Relaxed structures: SrInAlGe2

In SrInAlGe2, one Al atom in 9 was replaced by Ga, Sn or Tl. All runs used one cell of 45 atoms, in which the atoms and the lattice relaxed.

SrInAlGe2 (P3m1), relaxed in HSE06:
{"group": "P3m1", "cell": {"a": 4.376, "c": 7.564}, "sites": [["Al", "1c", "2/3", "1/3", 0.6346], ["Ge", "1b", "1/3", "2/3", 0.7394], ["Ge", "1c", "2/3", "1/3", 0.2652], ["In", "1b", "1/3", "2/3", 0.3725], ["Sr", "1a", 0, 0, 0.0003]]}

SrInAlGe2 (P3m1), relaxed in HISS:
{"group": "P3m1", "cell": {"a": 4.355, "c": 7.557}, "sites": [["Al", "1b", "1/3", "2/3", 0.3659], ["Ge", "1b", "1/3", "2/3", 0.7329], ["Ge", "1c", "2/3", "1/3", 0.2624], ["In", "1c", "2/3", "1/3", 0.6273], ["Sr", "1a", 0, 0, 0.9996]]}

Ga substituting for Al in SrInAlGe2 (P3m1), 1 in 9, relaxed in r2SCAN:
{"group": "R3m", "cell": {"a": 13.115, "c": 22.674}, "sites": [["Al", "3a", 0, 0, 0.011], ["Al", "3a", 0, 0, 0.3445], ["Al", "18c", 0.0001, 0.3331, 0.0113], ["Ga", "3a", 0, 0, 0.6723], ["Ge", "3a", 0, 0, 0.1339], ["Ge", "3a", 0, 0, 0.4678], ["Ge", "3a", 0, 0, 0.8021], ["Ge", "9b", 0.2213, 0.4427, 0.3087], ["Ge", "9b", 0.2218, 0.1109, 0.3092], ["Ge", "9b", 0.2222, 0.1111, 0.976], ["Ge", "18c", 0.0005, 0.3335, 0.4671], ["In", "9b", 0.2203, 0.1101, 0.7643], ["In", "9b", 0.2221, 0.111, 0.4315], ["In", "9b", 0.2222, 0.4443, 0.7648], ["Sr", "9b", 0.1107, 0.5554, 0.2222], ["Sr", "9b", 0.111, 0.2219, 0.2217], ["Sr", "9b", 0.1111, 0.2222, 0.8888]]}

Ga substituting for Al in SrInAlGe2 (P3m1), 1 in 9, relaxed in PBEsol:
{"group": "R3m", "cell": {"a": 13.063, "c": 22.31}, "sites": [["Al", "3a", 0, 0, 0.0104], ["Al", "3a", 0, 0, 0.3439], ["Al", "18c", 0.0001, 0.3332, 0.0108], ["Ga", "3a", 0, 0, 0.6727], ["Ge", "3a", 0, 0, 0.1353], ["Ge", "3a", 0, 0, 0.4691], ["Ge", "3a", 0, 0, 0.803], ["Ge", "9b", 0.2214, 0.4427, 0.3076], ["Ge", "9b", 0.2221, 0.111, 0.3078], ["Ge", "9b", 0.2222, 0.1111, 0.9746], ["Ge", "18c", 0.0004, 0.3334, 0.4687], ["In", "9b", 0.2208, 0.1104, 0.7646], ["In", "9b", 0.2221, 0.4443, 0.765], ["In", "9b", 0.2222, 0.1111, 0.4316], ["Sr", "9b", 0.111, 0.2219, 0.2219], ["Sr", "9b", 0.111, 0.5555, 0.2224], ["Sr", "9b", 0.1111, 0.2222, 0.8888]]}

Ga substituting for Al in SrInAlGe2 (P3m1), 1 in 9, relaxed in HSE06:
{"group": "R3m", "cell": {"a": 13.128, "c": 22.713}, "sites": [["Al", "3a", 0, 0, 0.0107], ["Al", "3a", 0, 0, 0.3443], ["Al", "18c", 0.0001, 0.3331, 0.0111], ["Ga", "3a", 0, 0, 0.6722], ["Ge", "3a", 0, 0, 0.1338], ["Ge", "3a", 0, 0, 0.4677], ["Ge", "3a", 0, 0, 0.8024], ["Ge", "9b", 0.2213, 0.4427, 0.3089], ["Ge", "9b", 0.2219, 0.1109, 0.3093], ["Ge", "9b", 0.2222, 0.1111, 0.976], ["Ge", "18c", 0.0005, 0.3335, 0.467], ["In", "9b", 0.2201, 0.1101, 0.7646], ["In", "9b", 0.2221, 0.1111, 0.4316], ["In", "9b", 0.2222, 0.4443, 0.765], ["Sr", "9b", 0.1106, 0.5553, 0.2221], ["Sr", "9b", 0.1109, 0.2219, 0.2217], ["Sr", "9b", 0.111, 0.5555, 0.5556]]}

Sn substituting for Al in SrInAlGe2 (P3m1), 1 in 9, relaxed in r2SCAN:
{"group": "R3m", "cell": {"a": 13.203, "c": 22.585}, "sites": [["Al", "3a", 0, 0, 0.0101], ["Al", "3a", 0, 0, 0.3446], ["Al", "18c", 0.0005, 0.3361, 0.6782], ["Ge", "3a", 0, 0, 0.132], ["Ge", "3a", 0, 0, 0.4682], ["Ge", "3a", 0, 0, 0.7991], ["Ge", "9b", 0.2157, 0.4314, 0.3085], ["Ge", "9b", 0.2221, 0.111, 0.9753], ["Ge", "9b", 0.2222, 0.1111, 0.3093], ["Ge", "18c", 0.0005, 0.3347, 0.8006], ["In", "9b", 0.2199, 0.4397, 0.4327], ["In", "9b", 0.2216, 0.1108, 0.4321], ["In", "9b", 0.2221, 0.4441, 0.7644], ["Sn", "3a", 0, 0, 0.6734], ["Sr", "9b", 0.1092, 0.2184, 0.2209], ["Sr", "9b", 0.1102, 0.5551, 0.5553], ["Sr", "9b", 0.1103, 0.5551, 0.2225]]}

Sn substituting for Al in SrInAlGe2 (P3m1), 1 in 9, relaxed in PBEsol:
{"group": "R3m", "cell": {"a": 13.137, "c": 22.239}, "sites": [["Al", "3a", 0, 0, 0.0095], ["Al", "3a", 0, 0, 0.3441], ["Al", "18c", 0.0007, 0.3362, 0.6777], ["Ge", "3a", 0, 0, 0.1333], ["Ge", "3a", 0, 0, 0.47], ["Ge", "3a", 0, 0, 0.8004], ["Ge", "9b", 0.2157, 0.4315, 0.3071], ["Ge", "9b", 0.222, 0.111, 0.974], ["Ge", "9b", 0.2222, 0.4444, 0.9747], ["Ge", "18c", 0.0005, 0.3348, 0.8024], ["In", "9b", 0.2198, 0.4395, 0.4329], ["In", "9b", 0.2215, 0.1107, 0.4324], ["In", "9b", 0.222, 0.4439, 0.7647], ["Sn", "3a", 0, 0, 0.6729], ["Sr", "9b", 0.109, 0.218, 0.2209], ["Sr", "9b", 0.1103, 0.5552, 0.5553], ["Sr", "9b", 0.1104, 0.5552, 0.2226]]}

Sn substituting for Al in SrInAlGe2 (P3m1), 1 in 9, relaxed in HSE06:
{"group": "R3m", "cell": {"a": 13.211, "c": 22.609}, "sites": [["Al", "3a", 0, 0, 0.0097], ["Al", "3a", 0, 0, 0.3444], ["Al", "18c", 0.0007, 0.3362, 0.678], ["Ge", "3a", 0, 0, 0.132], ["Ge", "3a", 0, 0, 0.4684], ["Ge", "3a", 0, 0, 0.799], ["Ge", "9b", 0.2161, 0.4322, 0.3085], ["Ge", "9b", 0.222, 0.111, 0.9753], ["Ge", "9b", 0.222, 0.111, 0.3094], ["Ge", "18c", 0.0006, 0.3348, 0.8006], ["In", "9b", 0.2198, 0.4397, 0.433], ["In", "9b", 0.2214, 0.1107, 0.4323], ["In", "9b", 0.2221, 0.4442, 0.7645], ["Sn", "3a", 0, 0, 0.6736], ["Sr", "9b", 0.1093, 0.2185, 0.2209], ["Sr", "9b", 0.11, 0.555, 0.5554], ["Sr", "9b", 0.1102, 0.5551, 0.2224]]}

Tl substituting for Al in SrInAlGe2 (P3m1), 1 in 9, relaxed in r2SCAN:
{"group": "R3m", "cell": {"a": 13.169, "c": 22.715}, "sites": [["Al", "3a", 0, 0, 0.0105], ["Al", "3a", 0, 0, 0.3452], ["Al", "18c", 0.0027, 0.3339, 0.0118], ["Ge", "3a", 0, 0, 0.132], ["Ge", "3a", 0, 0, 0.4686], ["Ge", "3a", 0, 0, 0.8065], ["Ge", "9b", 0.2143, 0.4286, 0.3079], ["Ge", "9b", 0.2213, 0.1107, 0.3096], ["Ge", "9b", 0.222, 0.4439, 0.6429], ["Ge", "18c", 0.0008, 0.3336, 0.467], ["In", "9b", 0.219, 0.1095, 0.7647], ["In", "9b", 0.2217, 0.4433, 0.7647], ["In", "9b", 0.2219, 0.1109, 0.432], ["Sr", "9b", 0.1092, 0.2183, 0.2202], ["Sr", "9b", 0.1093, 0.5547, 0.2221], ["Sr", "9b", 0.1101, 0.555, 0.5562], ["Tl", "3a", 0, 0, 0.6667]]}

Tl substituting for Al in SrInAlGe2 (P3m1), 1 in 9, relaxed in PBEsol:
{"group": "R3m", "cell": {"a": 13.116, "c": 22.341}, "sites": [["Al", "3a", 0, 0, 0.0097], ["Al", "3a", 0, 0, 0.3447], ["Al", "18c", 0.0026, 0.3338, 0.0113], ["Ge", "3a", 0, 0, 0.1329], ["Ge", "3a", 0, 0, 0.4697], ["Ge", "3a", 0, 0, 0.8073], ["Ge", "9b", 0.2143, 0.4286, 0.3066], ["Ge", "9b", 0.2215, 0.1108, 0.3082], ["Ge", "9b", 0.2219, 0.4438, 0.6414], ["Ge", "18c", 0.0007, 0.3335, 0.4688], ["In", "9b", 0.2199, 0.11, 0.7649], ["In", "9b", 0.2215, 0.4431, 0.7648], ["In", "9b", 0.2221, 0.111, 0.4322], ["Sr", "9b", 0.1089, 0.2178, 0.2203], ["Sr", "9b", 0.1099, 0.5549, 0.5562], ["Sr", "9b", 0.1102, 0.5551, 0.2224], ["Tl", "3a", 0, 0, 0.6682]]}

Tl substituting for Al in SrInAlGe2 (P3m1), 1 in 9, relaxed in HSE06:
{"group": "R3m", "cell": {"a": 13.179, "c": 22.751}, "sites": [["Al", "3a", 0, 0, 0.0101], ["Al", "3a", 0, 0, 0.3449], ["Al", "18c", 0.0026, 0.3339, 0.0116], ["Ge", "3a", 0, 0, 0.1319], ["Ge", "3a", 0, 0, 0.4684], ["Ge", "3a", 0, 0, 0.8067], ["Ge", "9b", 0.2147, 0.4294, 0.308], ["Ge", "9b", 0.2213, 0.1107, 0.3096], ["Ge", "9b", 0.222, 0.4439, 0.6429], ["Ge", "18c", 0.0007, 0.3336, 0.467], ["In", "9b", 0.219, 0.1095, 0.765], ["In", "9b", 0.2217, 0.4434, 0.7648], ["In", "9b", 0.2218, 0.1109, 0.4321], ["Sr", "9b", 0.1092, 0.2184, 0.2203], ["Sr", "9b", 0.1093, 0.5547, 0.222], ["Sr", "9b", 0.1099, 0.555, 0.5563], ["Tl", "3a", 0, 0, 0.6675]]}

Tl substituting for Al in SrInAlGe2 (P3m1), 1 in 9, relaxed in HISS:
{"group": "R3m", "cell": {"a": 13.113, "c": 22.726}, "sites": [["Al", "3a", 0, 0, 0.0103], ["Al", "3a", 0, 0, 0.3449], ["Al", "18c", 0.0026, 0.3339, 0.0117], ["Ge", "3a", 0, 0, 0.1315], ["Ge", "3a", 0, 0, 0.4677], ["Ge", "3a", 0, 0, 0.8058], ["Ge", "9b", 0.2149, 0.4297, 0.3086], ["Ge", "9b", 0.2214, 0.1107, 0.3102], ["Ge", "9b", 0.222, 0.4439, 0.6435], ["Ge", "18c", 0.0007, 0.3336, 0.4664], ["In", "9b", 0.2193, 0.1096, 0.7649], ["In", "9b", 0.2217, 0.4434, 0.7648], ["In", "9b", 0.2219, 0.1109, 0.432], ["Sr", "9b", 0.1093, 0.2186, 0.2203], ["Sr", "9b", 0.1095, 0.5547, 0.222], ["Sr", "9b", 0.1101, 0.5551, 0.5562], ["Tl", "3a", 0, 0, 0.6677]]}
